Hexagonal NiAuPd3Al from first principles

This crystal was modelled from NiAuCu3In (P-6m2; itself made from Cu2In by substitution) by replacing Cu by Pd, then replacing In by Al.

Method
The geometry is from r2SCAN (VASP, 450 eV cutoff) under symmetry constraints. Single-point runs followed with the hybrid HSE06 (VASP) and PBEsol+SOC (VASP). Values from PBEsol (VASP) follow a separate relaxation.

Computing times, on virtual CPUs of a shared Intel Xeon server
Method | k-points | One run
r2SCAN (VASP) | 9×9×7 | not given
r2SCAN (GPAW) | 9×9×7 | 5.3 min on 2 CPUs
PBEsol (VASP) | 9×9×7 | not given
PBEsol+SOC (VASP) | 9×9×7 | not given
LAK (VASP) | 9×9×7 | not given
HSE06 (VASP) | 8×8×6 | not given
RPA@r2SCAN (VASP) | n/a | not given
PBEsol+DMFT (w2dynamics) | 16×16×10 | not given
One run is the wall time to compute the 6-atom cell from scratch, at fixed geometry with those k-points, plus any analysis of its bands, orbitals and charges, which differs between methods. HSE06 (VASP) takes its exact exchange from every second k-point along each axis. The RPA's time for a cell covers about twenty starts of its program, on the primitive cell and several k-meshes, which count as one run. DMFT's k-points and times are for primitive cells, which can have fewer atoms, and one run covers its bands and all the iterations of its loop.

A machine-learned potential finds that this structure, once disturbed, distorts and gains at least 85 meV per atom. The properties listed below are for a state with no moment on Ni. HSE06 tends to make a metal's bands too wide and its moments too large, so a GGA is often nearer to measurement. The density of states is a broadened average over interpolated bands, and can be 20% or more from the value at the Fermi level itself.

Properties
Property | r2SCAN | HSE06 | PBEsol | PBEsol+SOC
Formation energy (eV/atom) | −0.249 | n/a | −0.266 | n/a
Volume per atom (Å³) | 14.73 | n/a | 14.41 | n/a
Density of states at E_F (states/eV per atom) | 0.43 | 0.27 | 0.49 | 0.52

It has no band gap in r2SCAN, and the states at the Fermi level are mainly Pd d and Ni d. It has none in HSE06 either. Dynamical mean-field theory (PBEsol+DMFT in w2dynamics; U = 8.5 eV and J = 0.93 eV on Ni d; U = 5.1 eV and J = 0.7 eV on Pd d) describes the paramagnet at 600 K. Such results depend on U and J. The paramagnet is a Fermi liquid. It has a mass enhancement of 1.4 and no large unscreened d moment.

Stability
At 0 K, the machine-learned potential PET-OMat-S finds it unstable, with imaginary vibration at the zone centre (down to 67i cm⁻¹). The RPA's numerical error is about 5 meV per atom in a crystal with a clear gap and 15 in one without, or at times three times that, so it doesn't resolve smaller differences. Its formation energies count from magnetic elements whose own energies can be 0.1 to 0.2 eV per atom off. In RPA@r2SCAN (VASP), at the r2SCAN geometry, this crystal's formation energy from the elements is −0.277 eV/atom.

Structure
{"space_group": "P-6m2 (No. 187)", "abc_angstrom": [4.399, 4.399, 5.272], "angles": [90, 90, 120], "sites": [["Ni", "1e", 0.6667, 0.3333, 0], ["Pd", "2g", 0, 0, 0.2443], ["Pd", "1d", 0.3333, 0.6667, 0.5], ["Al", "1c", 0.3333, 0.6667, 0], ["Au", "1f", 0.6667, 0.3333, 0.5]]}